Relaxed structures: K2NiAs2

Biaxial strain was applied to K2NiAs2 in the (100) plane. Positive strain is tensile. The atoms and the rest of the lattice relaxed, so that the only stress is the imposed one.

K2NiAs2 (Cmcm), relaxed in LDA (VASP):
{"group": "Cmcm", "cell": {"a": 6.404, "b": 13.526, "c": 5.614}, "sites": [["As", "8g", 0.1894, 0.1023, 0.75], ["K", "4c", 0, 0.2062, 0.25], ["K", "4c", 0, 0.4081, 0.75], ["Ni", "4a", 0, 0, 0]]}

K2NiAs2 (Cmcm), -2.4% biaxial strain in the (100) plane, relaxed in LDA (VASP):
{"group": "Cmcm", "cell": {"a": 6.558, "b": 13.2, "c": 5.479}, "sites": [["As", "8g", 0.1869, 0.1051, 0.75], ["K", "4c", 0, 0.2083, 0.25], ["K", "4c", 0, 0.405, 0.75], ["Ni", "4a", 0, 0, 0]]}

K2NiAs2 (Cmcm), -1.2% biaxial strain in the (100) plane, relaxed in LDA (VASP):
{"group": "Cmcm", "cell": {"a": 6.48, "b": 13.363, "c": 5.547}, "sites": [["As", "8g", 0.1882, 0.1037, 0.75], ["K", "4c", 0, 0.2072, 0.25], ["K", "4c", 0, 0.4065, 0.75], ["Ni", "4a", 0, 0, 0]]}

K2NiAs2 (Cmcm), +1.2% biaxial strain in the (100) plane, relaxed in LDA (VASP):
{"group": "Cmcm", "cell": {"a": 6.357, "b": 13.687, "c": 5.682}, "sites": [["As", "8g", 0.1905, 0.1008, 0.75], ["K", "4c", 0, 0.2057, 0.25], ["K", "4c", 0, 0.4096, 0.75], ["Ni", "4a", 0, 0, 0]]}

K2NiAs2 (Cmcm), +2.4% biaxial strain in the (100) plane, relaxed in LDA (VASP):
{"group": "Cmcm", "cell": {"a": 6.317, "b": 13.85, "c": 5.749}, "sites": [["As", "8g", 0.1914, 0.0992, 0.75], ["K", "4c", 0, 0.2053, 0.25], ["K", "4c", 0, 0.411, 0.75], ["Ni", "4a", 0, 0, 0]]}

K2NiAs2 (Cmcm), +2.4% biaxial strain in the (100) plane, other dimensions held, relaxed in LDA (VASP):
{"group": "Cmcm", "cell": {"a": 6.404, "b": 13.85, "c": 5.749}, "sites": [["As", "8g", 0.189, 0.0991, 0.75], ["K", "4c", 0, 0.2056, 0.25], ["K", "4c", 0, 0.4117, 0.75], ["Ni", "4a", 0, 0, 0]]}
